Relaxed structures: ZrTaC2

In ZrTaC2, every Zr atom was replaced by Ti or Hf. Each began in the structure of ZrTaC2, and the atoms and the lattice relaxed within its symmetry.

ZrTaC2 (R-3m), relaxed in PBE (Quantum ESPRESSO):
{"group": "R-3m", "cell": {"a": 3.241, "c": 31.821}, "sites": [["C", "3a", 0, 0, 0], ["C", "3b", 0, 0, 0.5], ["C", "6c", 0, 0, 0.2457], ["Ta", "6c", 0, 0, 0.1266], ["Zr", "6c", 0, 0, 0.3763]]}

TiTaC2 (R-3m), relaxed in PBE (Quantum ESPRESSO):
{"group": "R-3m", "cell": {"a": 3.123, "c": 30.463}, "sites": [["C", "3a", 0, 0, 0], ["C", "3b", 0, 0, 0.5], ["C", "6c", 0, 0, 0.2515], ["Ta", "6c", 0, 0, 0.1235], ["Ti", "6c", 0, 0, 0.3735]]}

TiTaC2 (R-3m), held on the lattice of ZrTaC2, relaxed in PBE (Quantum ESPRESSO):
{"group": "R-3m", "cell": {"a": 3.241, "c": 31.821}, "sites": [["C", "3a", 0, 0, 0], ["C", "3b", 0, 0, 0.5], ["C", "6c", 0, 0, 0.25], ["Ta", "6c", 0, 0, 0.1239], ["Ti", "6c", 0, 0, 0.3737]]}
